Relaxed structures: SiC

In SiC, every C atom was replaced by Ge or Sn. Each began in the structure of SiC, and the atoms and the lattice relaxed within its symmetry.

SiC (P3m1), relaxed in revTPSS (VASP):
{"group": "P3m1", "cell": {"a": 3.078, "c": 12.593}, "sites": [["C", "1a", 0, 0, 0.5496], ["C", "1a", 0, 0, 0.9505], ["C", "1b", "1/3", "2/3", 0.1501], ["C", "1b", "1/3", "2/3", 0.7501], ["C", "1c", "2/3", "1/3", 0.3499], ["Si", "1a", 0, 0, 0.3996], ["Si", "1a", 0, 0, 0.8002], ["Si", "1b", "1/3", "2/3", 0.0002], ["Si", "1b", "1/3", "2/3", 0.5998], ["Si", "1c", "2/3", "1/3", 0.1999]]}

SiGe (P3m1), relaxed in revTPSS (VASP):
{"group": "P3m1", "cell": {"a": 3.928, "c": 16.103}, "sites": [["Ge", "1a", 0, 0, 0.5492], ["Ge", "1a", 0, 0, 0.9507], ["Ge", "1b", "1/3", "2/3", 0.1503], ["Ge", "1b", "1/3", "2/3", 0.7498], ["Ge", "1c", "2/3", "1/3", 0.3498], ["Si", "1a", 0, 0, 0.3997], ["Si", "1a", 0, 0, 0.8002], ["Si", "1b", "1/3", "2/3", 0.0008], ["Si", "1b", "1/3", "2/3", 0.5994], ["Si", "1c", "2/3", "1/3", 0.2002]]}

SiGe (P3m1), relaxed in LDA (CP2K):
{"group": "P3m1", "cell": {"a": 3.869, "c": 15.869}, "sites": [["Ge", "1a", 0, 0, 0.549], ["Ge", "1a", 0, 0, 0.9508], ["Ge", "1b", "1/3", "2/3", 0.1503], ["Ge", "1b", "1/3", "2/3", 0.7498], ["Ge", "1c", "2/3", "1/3", 0.3497], ["Si", "1a", 0, 0, 0.3997], ["Si", "1a", 0, 0, 0.8002], ["Si", "1b", "1/3", "2/3", 0.0009], ["Si", "1b", "1/3", "2/3", 0.5993], ["Si", "1c", "2/3", "1/3", 0.2002]]}

SiSn (P3m1), relaxed in revTPSS (VASP):
{"group": "P3m1", "cell": {"a": 4.257, "c": 17.425}, "sites": [["Si", "1a", 0, 0, 0.3998], ["Si", "1a", 0, 0, 0.8001], ["Si", "1b", "1/3", "2/3", 0.0006], ["Si", "1b", "1/3", "2/3", 0.5994], ["Si", "1c", "2/3", "1/3", 0.2002], ["Sn", "1a", 0, 0, 0.5494], ["Sn", "1a", 0, 0, 0.9505], ["Sn", "1b", "1/3", "2/3", 0.1502], ["Sn", "1b", "1/3", "2/3", 0.7499], ["Sn", "1c", "2/3", "1/3", 0.3499]]}

SiSn (P3m1), relaxed in LDA (CP2K):
{"group": "P3m1", "cell": {"a": 4.177, "c": 17.114}, "sites": [["Si", "1a", 0, 0, 0.3997], ["Si", "1a", 0, 0, 0.8001], ["Si", "1b", "1/3", "2/3", 0.0008], ["Si", "1b", "1/3", "2/3", 0.5993], ["Si", "1c", "2/3", "1/3", 0.2002], ["Sn", "1a", 0, 0, 0.5493], ["Sn", "1a", 0, 0, 0.9506], ["Sn", "1b", "1/3", "2/3", 0.1503], ["Sn", "1b", "1/3", "2/3", 0.7498], ["Sn", "1c", "2/3", "1/3", 0.3498]]}
